Relaxed structures: GaAl6P6As

One point defect at a time was put into GaAl6P6As: P vacancy (site 2 of 6); As-on-P antisite (site 6 of 6). The perfect cell has 42 atoms. Its lattice was held, and the atoms relaxed.

GaAl6P6As (R3m), relaxed in SOGGA (VASP):
{"group": "R3m", "cell": {"a": 3.877, "c": 66.468}, "sites": [["Al", "3a", 0, 0, 0.1442], ["Al", "3a", 0, 0, 0.4273], ["Al", "3a", 0, 0, 0.572], ["Al", "3a", 0, 0, 0.7134], ["Al", "3a", 0, 0, 0.8581], ["Al", "3a", 0, 0, 0.9994], ["As", "3a", 0, 0, 0.4641], ["Ga", "3a", 0, 0, 0.2857], ["P", "3a", 0, 0, 0.035], ["P", "3a", 0, 0, 0.1797], ["P", "3a", 0, 0, 0.3211], ["P", "3a", 0, 0, 0.6075], ["P", "3a", 0, 0, 0.749], ["P", "3a", 0, 0, 0.8937]]}

A neutral P vacancy (site 2 of 6) in GaAl6P6As (R3m), 42-atom cell, spin-polarized, relaxed in r2SCAN (our DFT code):
41
Lattice="0 -6.7403 0 5.8372 -3.3701 0 -1.9457 1.1234 22.2425" pbc="T T T"
P 3.941 -6.764 2.295
P 2.015 -3.41 2.265
P 0.046 -0.031 2.295
Al 1.993 -5.642 3.092
Al 0.058 -2.28 3.08
Al 3.937 -2.275 3.092
P 1.957 -5.624 5.481
P 0.017 -2.256 5.475
P 3.903 -2.253 5.481
Al 0.008 -4.498 6.279
Al 3.9 -4.499 6.28
Al 1.954 -1.128 6.279
As 1.912 -7.84 8.746
As -0.037 -4.476 8.746
As 3.849 -4.469 8.754
Al 3.855 -6.716 9.649
Al -0.039 0.02 9.649
Al 1.893 -3.34 9.654
P -0.068 -6.696 12.036
P 3.819 -6.704 12.036
P 1.839 -3.308 12.044
Al 1.883 -5.556 12.817
Al 3.807 -2.223 12.817
Al -0.118 -2.179 12.889
P 1.85 -5.528 15.195
P 3.767 -2.209 15.195
P -0.196 -2.134 15.308
Al 1.836 -7.782 15.93
Al -0.126 -4.439 15.93
Al 3.669 -4.365 16.242
P 2.01 -7.895 18.268
P 0.06 -4.533 18.268
Ga 2.279 -3.563 18.705
Ga 0.112 -6.753 19.071
Ga 3.959 -6.831 19.071
P 2.09 -3.453 21.202
P -1.856 -3.409 21.414
P 0.079 -0.058 21.414
Al 2.036 -5.63 22.15
Al 0.149 -2.333 22.104
Al -1.889 1.052 22.15

A neutral P vacancy (site 2 of 6) in GaAl6P6As (R3m), 42-atom cell, spin-polarized, relaxed in PBEsol (our DFT code):
41
Lattice="0 -6.7302 0 5.8285 -3.3651 0 -1.9428 1.1217 22.2065" pbc="T T T"
P 3.922 -6.749 2.279
P 2.002 -3.399 2.255
P 0.034 -0.022 2.279
Al 1.979 -5.628 3.081
Al 0.046 -2.27 3.065
Al 3.921 -2.265 3.081
P 1.951 -5.613 5.467
P 0.012 -2.25 5.458
P 3.894 -2.248 5.467
Al 0.006 -4.489 6.265
Al 3.893 -4.491 6.268
Al 1.948 -1.125 6.265
As 1.913 -7.831 8.731
As -0.033 -4.472 8.731
As 3.848 -4.465 8.743
Al 3.855 -6.711 9.644
Al 1.894 -3.337 9.648
Al -0.032 0.017 9.644
P -0.052 -6.69 12.029
P 3.826 -6.705 12.029
P 1.843 -3.308 12.034
Al 1.898 -5.551 12.811
Al 3.814 -2.234 12.811
Al -0.108 -2.181 12.881
P 1.875 -5.518 15.188
P 3.773 -2.23 15.188
P -0.188 -2.135 15.293
Al 1.845 -7.776 15.9
Al -0.115 -4.44 15.9
Al 3.69 -4.374 16.273
P 2.014 -7.871 18.239
P 0.052 -4.539 18.239
Ga 2.266 -3.552 18.679
Ga 3.973 -6.78 19.017
Ga 0.086 -0.051 19.017
P 2.069 -3.438 21.151
P -1.866 -3.388 21.364
P 0.059 -0.055 21.364
Al 2.015 -5.613 22.099
Al 0.137 -2.322 22.065
Al -1.903 1.061 22.099

A neutral P vacancy (site 2 of 6) in GaAl6P6As (R3m), 42-atom cell, spin-polarized, relaxed in SOGGA (VASP):
41
Lattice="0 -6.7158 0 5.816 -3.3579 0 -1.9387 1.1193 22.1561" pbc="T T T"
P 1.992 -3.389 2.242
P 3.907 -6.732 2.264
P 0.029 -0.018 2.264
Al 0.041 -2.262 3.048
Al 1.97 -5.613 3.069
Al 3.908 -2.257 3.069
P 1.947 -5.601 5.449
P 0.011 -2.245 5.437
P 3.885 -2.243 5.449
Al 0.005 -4.479 6.246
Al 1.943 -1.123 6.246
Al 3.885 -4.481 6.252
As 1.913 -7.817 8.71
As -0.029 -4.464 8.71
As 3.844 -4.458 8.725
Al 3.851 -6.7 9.632
Al 1.894 -3.332 9.635
Al -0.027 0.015 9.632
P -0.04 -6.679 12.012
P 3.826 -6.699 12.012
P 1.845 -3.304 12.017
Al 1.906 -5.542 12.794
Al 3.814 -2.238 12.794
Al -0.102 -2.18 12.864
P 1.891 -5.506 15.167
P 3.775 -2.243 15.167
P -0.185 -2.132 15.269
Al 1.85 -7.766 15.862
Al -0.105 -4.435 15.862
Al 3.697 -4.373 16.282
P 2.006 -7.851 18.199
P 0.047 -4.528 18.199
Ga 2.245 -3.535 18.642
Ga 3.96 -6.748 18.958
Ga 0.069 -0.056 18.958
P 2.054 -3.425 21.093
P 3.945 -6.73 21.299
P 0.046 -0.052 21.299
Al 1.999 -5.598 22.037
Al 0.128 -2.312 22.008
Al -1.908 1.068 22.037

A neutral As-on-P antisite (site 6 of 6) in GaAl6P6As (R3m), 42-atom cell, relaxed in r2SCAN (our DFT code):
42
Lattice="0 -6.7403 0 5.8372 -3.3701 0 -1.9457 1.1234 22.2425" pbc="T T T"
As 3.891 -6.74 2.342
P 1.946 -3.37 2.338
P 0 0 2.338
Al 1.901 -5.591 3.149
Al 3.891 -2.298 3.149
Al 0.044 -2.221 3.149
P 1.94 -5.614 5.519
P 3.892 -2.254 5.519
P 0.006 -2.243 5.519
Al 1.948 -7.862 6.294
Al -0.002 -4.492 6.294
Al 3.892 -4.496 6.294
As 1.948 -7.862 8.742
As -0.002 -4.492 8.742
As 3.891 -4.496 8.742
Al 3.892 -6.74 9.623
Al 1.946 -3.37 9.617
Al 0 0 9.617
P 3.892 -6.74 11.989
P 1.946 -3.37 11.985
P 0 0 11.985
Al 1.945 -5.617 12.763
Al 0.001 -2.246 12.764
Al 3.892 -2.247 12.764
P 1.946 -5.617 15.132
P 0 -2.247 15.135
P 3.892 -2.247 15.135
Al 1.946 -7.863 15.909
Al 0.001 -4.494 15.909
Al 3.891 -4.494 15.909
P 1.946 -7.86 18.274
P 0.003 -4.495 18.274
P 3.888 -4.495 18.274
Ga 3.897 -6.743 19.051
Ga 1.946 -3.364 19.051
Ga -0.005 -0.003 19.051
P 3.898 -6.744 21.415
P 1.946 -3.362 21.415
P -0.007 -0.004 21.415
Al 1.946 -5.617 22.15
Al 0 -2.247 22.202
Al 3.892 -2.247 22.202

A neutral As-on-P antisite (site 6 of 6) in GaAl6P6As (R3m), 42-atom cell, relaxed in PBEsol (our DFT code):
42
Lattice="0 -6.7302 0 5.8285 -3.3651 0 -1.9428 1.1217 22.2065" pbc="T T T"
As 3.886 -6.73 2.336
P 1.943 -3.365 2.33
P 0 0 2.33
Al 1.896 -5.582 3.142
Al 3.886 -2.297 3.142
Al 0.047 -2.216 3.142
P 1.937 -5.605 5.508
P 3.886 -2.251 5.508
P 0.006 -2.24 5.508
Al 1.945 -7.851 6.281
Al -0.002 -4.485 6.281
Al 3.886 -4.49 6.281
As 1.945 -7.85 8.726
As -0.002 -4.485 8.726
As 3.885 -4.49 8.726
Al 3.886 -6.73 9.614
Al 1.943 -3.365 9.606
Al 0 0 9.606
P 3.886 -6.73 11.976
P 1.943 -3.365 11.971
P 0 0 11.971
Al 1.942 -5.608 12.745
Al 0.001 -2.243 12.748
Al 3.886 -2.244 12.748
P 1.943 -5.608 15.111
P 0 -2.243 15.114
P 3.886 -2.244 15.114
Al 1.943 -7.851 15.886
Al 0.001 -4.487 15.886
Al 3.885 -4.488 15.886
P 1.943 -7.848 18.247
P 0.003 -4.489 18.247
P 3.882 -4.489 18.247
Ga 3.891 -6.733 19.018
Ga 1.943 -3.359 19.018
Ga -0.006 -0.003 19.018
P 3.893 -6.734 21.376
P 1.943 -3.357 21.376
P -0.007 -0.004 21.376
Al 1.943 -5.609 22.109
Al 0 -2.243 22.162
Al 3.886 -2.243 22.162

A neutral As-on-P antisite (site 6 of 6) in GaAl6P6As (R3m), 42-atom cell, relaxed in SOGGA (VASP):
42
Lattice="0 -6.7158 0 5.816 -3.3579 0 -1.9387 1.1193 22.1561" pbc="T T T"
As 3.877 -6.716 2.328
P 1.939 -3.358 2.32
P 0 0 2.32
Al 1.89 -5.568 3.132
Al 3.877 -2.295 3.132
Al 0.049 -2.21 3.132
P 1.933 -5.593 5.492
P 0.007 -2.235 5.493
P 3.878 -2.246 5.493
Al 1.942 -7.834 6.262
Al -0.002 -4.476 6.262
Al 3.878 -4.481 6.262
As 1.941 -7.833 8.704
As -0.003 -4.476 8.704
As 3.877 -4.48 8.704
Al 3.878 -6.716 9.598
Al 1.939 -3.357 9.589
Al 0 0 9.589
P 1.939 -3.358 11.948
P 0 0 11.948
P 3.878 -6.716 11.954
Al 1.938 -5.596 12.72
Al 0.001 -2.238 12.723
Al 3.878 -2.24 12.723
P 1.938 -5.596 15.08
P 0 -2.238 15.084
P 3.877 -2.239 15.084
Al 1.939 -7.834 15.853
Al 0.001 -4.478 15.853
Al 3.876 -4.478 15.853
P 1.938 -7.83 18.21
P 0.003 -4.479 18.21
P 3.873 -4.479 18.21
Ga 3.882 -6.719 18.974
Ga 1.938 -3.351 18.973
Ga -0.006 -0.003 18.973
P 3.885 -6.72 21.323
P 1.939 -3.349 21.322
P -0.008 -0.004 21.322
Al 1.939 -5.596 22.053
Al 0 -2.238 22.108
Al 3.877 -2.239 22.108
